Relaxed structures: LiAlBr4

One point defect at a time was put into LiAlBr4: Al vacancy; Li-on-Al antisite; Li vacancy. The perfect cell has 48 atoms. Its lattice was held, and the atoms relaxed.

LiAlBr4 (Cmmm), relaxed in PBEsol (VASP):
{"group": "Cmmm", "cell": {"a": 8.386, "b": 9.595, "c": 3.731}, "sites": [["Al", "2a", 0, 0, 0], ["Br", "4g", 0.2062, 0.5, 0], ["Br", "4j", 0, 0.1797, 0.5], ["Li", "2c", 0, 0.5, 0.5]]}

A neutral Al vacancy in LiAlBr4 (Cmmm), 48-atom cell, spin-polarized, relaxed in PBEsol (VASP):
{"group": "Fmmm", "cell": {"a": 14.922, "b": 16.772, "c": 19.191}, "sites": [["Al", "4b", 0, 0, 0.5], ["Al", "8c", 0, 0.25, 0.25], ["Al", "8f", 0.25, 0.25, 0.25], ["Al", "8g", 0.2459, 0, 0.5], ["Br", "8h", 0, 0.1401, 0], ["Br", "8h", 0, 0.1484, 0.5], ["Br", "16k", 0.25, 0.1037, 0.25], ["Br", "16m", 0, 0.1029, 0.2512], ["Br", "16n", 0.1218, 0, 0.4103], ["Br", "16n", 0.1355, 0, 0.0888], ["Br", "16o", 0.2468, 0.1483, 0.5], ["Br", "32p", 0.1248, 0.2499, 0.1599], ["Li", "16n", 0.1265, 0, 0.2224], ["Li", "16o", 0.1204, 0.2448, 0]]}

A neutral Li-on-Al antisite in LiAlBr4 (Cmmm), 48-atom cell, spin-polarized, relaxed in PBEsol (VASP):
{"group": "Fmmm", "cell": {"a": 14.922, "b": 16.772, "c": 19.191}, "sites": [["Al", "4b", 0, 0, 0.5], ["Al", "8c", 0, 0.25, 0.25], ["Al", "8f", 0.25, 0.25, 0.25], ["Al", "8g", 0.2466, 0, 0.5], ["Br", "8h", 0, 0.1457, 0.5], ["Br", "8h", 0, 0.1507, 0], ["Br", "16k", 0.25, 0.1039, 0.25], ["Br", "16m", 0, 0.103, 0.2517], ["Br", "16n", 0.1228, 0, 0.41], ["Br", "16n", 0.1359, 0, 0.0906], ["Br", "16o", 0.2475, 0.148, 0.5], ["Br", "32p", 0.1248, 0.2498, 0.1599], ["Li", "4a", 0, 0, 0], ["Li", "16n", 0.1265, 0, 0.2239], ["Li", "16o", 0.1226, 0.2483, 0]]}

A neutral Li vacancy in LiAlBr4 (Cmmm), 48-atom cell, relaxed in PBEsol (VASP):
{"group": "Fmmm", "cell": {"a": 14.922, "b": 16.772, "c": 19.191}, "sites": [["Al", "16n", 0.1238, 0, 0.2496], ["Al", "16o", 0.1251, 0.2499, 0.5], ["Br", "8i", 0, 0, 0.1583], ["Br", "8i", 0, 0, 0.3385], ["Br", "16j", 0.25, 0.25, 0.0902], ["Br", "16m", 0, 0.2448, 0.0903], ["Br", "16n", 0.249, 0, 0.3396], ["Br", "16o", 0.1173, 0.1059, 0.5], ["Br", "16o", 0.1284, 0.1022, 0], ["Br", "32p", 0.125, 0.147, 0.2486], ["Li", "4a", 0, 0, 0], ["Li", "8c", 0, 0.25, 0.25], ["Li", "8f", 0.25, 0.25, 0.25], ["Li", "8g", 0.2419, 0, 0.5]]}
